Tetragonal YAuZn2Ga from first principles

YAuZn2Ga was derived from LaAuZn2In (I-4m2) by replacing In by Ga, then replacing La by Y.

PBEsol: plane-wave DFT (our DFT code), gave the structure
HSE06: hybrid DFT (our DFT code), relaxed for itself
SevenNet-l3i5: machine-learned potential, relaxed for itself
rMS-RPBEl: meta-GGA DFT (VASP), relaxed for itself

Computing times, on virtual CPUs of a shared AMD EPYC server
Method | k-points | One run
PBEsol (our DFT code) | 8×8×8 | 51 s on 1 CPU
rMS-RPBEl (VASP) | 8×8×8 | not given
r2SCAN (our DFT code) | 8×8×8 | 36 s on 1 CPU
HSE06 (our DFT code) | 7×7×7 | 79 s on 4 CPUs
SevenNet-l3i5 | n/a | under 1 s on 1 CPU
One run is the wall time to compute the 5-atom cell from scratch, at fixed geometry with those k-points, plus any analysis of its bands, orbitals and charges, which differs between methods.

PBEsol: This metal's shear constants change too much with the k-mesh or smearing to give. HSE06 tends to make a metal's bands too wide and its moments too large, so a GGA is often nearer to measurement. rMS-RPBEl is a regularised meta-GGA “made simple”, meant for molecules on metals. The density of states is a broadened average over interpolated bands, and can be 20% or more from the value at the Fermi level itself.

data_YAuZn2Ga
_symmetry_space_group_name_H-M 'I-4m2'
_symmetry_Int_Tables_number 119
_cell_length_a 4.11
_cell_length_b 4.11
_cell_length_c 10.734
_cell_angle_alpha 90
_cell_angle_beta 90
_cell_angle_gamma 90
loop_
_atom_site_label
_atom_site_fract_x
_atom_site_fract_y
_atom_site_fract_z
Zn1 0 0 0.3907
Ga1 0 0.5 0.25
Y1 0 0 0
Au1 0.5 0 0.25

Formation energy (eV/atom): PBEsol gives −0.473, HSE06 gives −0.477, SevenNet-l3i5 gives −0.471
Volume per atom (Å³): PBEsol gives 18.13, HSE06 gives 18.89, SevenNet-l3i5 gives 19.15, rMS-RPBEl gives 18.71
Bulk modulus (GPa): PBEsol gives 98
Density of states at E_F (states/eV per atom): PBEsol gives 0.49, HSE06 gives 0.42, rMS-RPBEl gives 0.46
Highest phonon at Γ (cm⁻¹): PBEsol gives 264, HSE06 gives 245, SevenNet-l3i5 gives 235

It has no band gap in PBEsol. It has none in HSE06 either.

At 0 K, SevenNet-l3i5 finds a vibration that is very soft or unstable.